Relaxed structures: PbZnO2

Sheets with different numbers of (001) layers were taken from layered PbZnO2, stacked as in the bulk. Indices refer to the conventional cell of the ordered crystal (P4mm). Each sheet stands free in vacuum, and its atoms and in-plane lattice relaxed.

PbZnO2 (P4mm), relaxed in LDA (SIESTA) (doubtful: it relaxed to a cell whose proportions differ from the given one's by over 8%):
{"group": "P4mm", "cell": {"a": 3.965, "c": 3.702}, "sites": [["O", "2c", 0, 0.5, 0.9282], ["Pb", "1a", 0, 0, 0.2909], ["Zn", "1b", 0.5, 0.5, 0.8527]]}

A sheet of PbZnO2 (P4mm), 1 layer, relaxed in r2SCAN+rVV10 (our DFT code):
4
Lattice="3.9169 0 0 0 3.9169 0 0 0 14.6327" pbc="T T F"
Pb 0 0 6.544
O 1.958 0 7.755
O 0 1.958 7.755
Zn 1.958 1.958 8.163

A sheet of PbZnO2 (P4mm), 1 layer, relaxed in rVV10 (our DFT code):
4
Lattice="3.992 0 0 0 3.992 0 0 0 14.6327" pbc="T T F"
Pb 0 0 6.519
O 1.996 0 7.752
O 0 1.996 7.752
Zn 1.996 1.996 8.195

A sheet of PbZnO2 (P4mm), 1 layer, relaxed in LDA (SIESTA):
4
Lattice="3.9006 0 0 0 3.9006 0 0 0 14.6327" pbc="T T F"
Pb 0 0 6.526
O 1.95 0 7.758
O 0 1.95 7.758
Zn 1.95 1.95 8.177

A sheet of PbZnO2 (P4mm), 2 layers, relaxed in r2SCAN+rVV10 (our DFT code):
8
Lattice="3.9192 0 0 0 3.9192 0 0 0 18.6861" pbc="T T F"
Pb 0 0 6.373
O 1.96 0 7.584
O 0 1.96 7.584
Zn 1.96 1.96 8.015
Pb 0 0 10.76
O 1.96 0 11.976
O 0 1.96 11.976
Zn 1.96 1.96 12.382

A sheet of PbZnO2 (P4mm), 2 layers, relaxed in rVV10 (our DFT code):
8
Lattice="3.9958 0 0 0 3.9958 0 0 0 18.6861" pbc="T T F"
Pb 0 0 6.337
O 1.998 0 7.571
O 0 1.998 7.571
Zn 1.998 1.998 8.036
Pb 0 0 10.746
O 1.998 0 11.982
O 0 1.998 11.982
Zn 1.998 1.998 12.425

A sheet of PbZnO2 (P4mm), 2 layers, relaxed in LDA (SIESTA):
8
Lattice="3.9069 0 0 0 3.9069 0 0 0 18.6861" pbc="T T F"
Pb 0 0 6.479
O 1.953 0 7.71
O 0 1.953 7.71
Zn 1.953 1.953 8.163
Pb 0 0 10.616
O 1.953 0 11.852
O 0 1.953 11.852
Zn 1.953 1.953 12.267

A sheet of PbZnO2 (P4mm), 3 layers, relaxed in r2SCAN+rVV10 (our DFT code):
12
Lattice="3.9202 0 0 0 3.9202 0 0 0 22.7394" pbc="T T F"
Pb 0 0 6.214
O 1.96 0 7.425
O 0 1.96 7.425
Zn 1.96 1.96 7.856
Pb 0 0 10.59
O 1.96 0 11.806
O 0 1.96 11.806
Zn 1.96 1.96 12.235
Pb 0 0 14.972
O 1.96 0 16.187
O 0 1.96 16.187
Zn 1.96 1.96 16.592

A sheet of PbZnO2 (P4mm), 3 layers, relaxed in rVV10 (our DFT code):
12
Lattice="3.9991 0 0 0 3.9991 0 0 0 22.7394" pbc="T T F"
Pb 0 0 6.187
O 2 0 7.421
O 0 2 7.421
Zn 2 2 7.882
Pb 0 0 10.565
O 2 0 11.805
O 0 2 11.805
Zn 2 2 12.263
Pb 0 0 14.948
O 2 0 16.186
O 0 2 16.186
Zn 2 2 16.623

A sheet of PbZnO2 (P4mm), 3 layers, relaxed in LDA (SIESTA):
12
Lattice="3.9088 0 0 0 3.9088 0 0 0 22.7394" pbc="T T F"
Pb 0 0 6.44
O 1.954 0 7.67
O 0 1.954 7.67
Zn 1.954 1.954 8.123
Pb 0 0 10.574
O 1.954 0 11.812
O 0 1.954 11.812
Zn 1.954 1.954 12.264
Pb 0 0 14.702
O 1.954 0 15.937
O 0 1.954 15.937
Zn 1.954 1.954 16.353

A sheet of PbZnO2 (P4mm), 4 layers, relaxed in r2SCAN+rVV10 (our DFT code):
16
Lattice="3.9216 0 0 0 3.9216 0 0 0 26.7928" pbc="T T F"
Pb 0 0 6.092
O 1.961 0 7.302
O 0 1.961 7.302
Zn 1.961 1.961 7.732
Pb 0 0 10.446
O 1.961 0 11.661
O 0 1.961 11.661
Zn 1.961 1.961 12.091
Pb 0 0 14.788
O 1.961 0 16.003
O 0 1.961 16.003
Zn 1.961 1.961 16.432
Pb 0 0 19.148
O 1.961 0 20.362
O 0 1.961 20.362
Zn 1.961 1.961 20.767

A sheet of PbZnO2 (P4mm), 4 layers, relaxed in rVV10 (our DFT code):
16
Lattice="4.0062 0 0 0 4.0062 0 0 0 26.7928" pbc="T T F"
Pb 0 0 6.101
O 2.003 0 7.34
O 0 2.003 7.34
Zn 2.003 2.003 7.784
Pb 0 0 10.44
O 2.003 0 11.69
O 0 2.003 11.69
Zn 2.003 2.003 12.124
Pb 0 0 14.748
O 2.003 0 15.999
O 0 2.003 15.999
Zn 2.003 2.003 16.43
Pb 0 0 19.074
O 2.003 0 20.324
O 0 2.003 20.324
Zn 2.003 2.003 20.745

A sheet of PbZnO2 (P4mm), 4 layers, relaxed in LDA (SIESTA):
16
Lattice="3.9152 0 0 0 3.9152 0 0 0 26.7928" pbc="T T F"
Pb 0 0 6.464
O 1.958 0 7.698
O 0 1.958 7.698
Zn 1.958 1.958 8.133
Pb 0 0 10.566
O 1.958 0 11.814
O 0 1.958 11.814
Zn 1.958 1.958 12.243
Pb 0 0 14.638
O 1.958 0 15.888
O 0 1.958 15.888
Zn 1.958 1.958 16.315
Pb 0 0 18.713
O 1.958 0 19.96
O 0 1.958 19.96
Zn 1.958 1.958 20.36
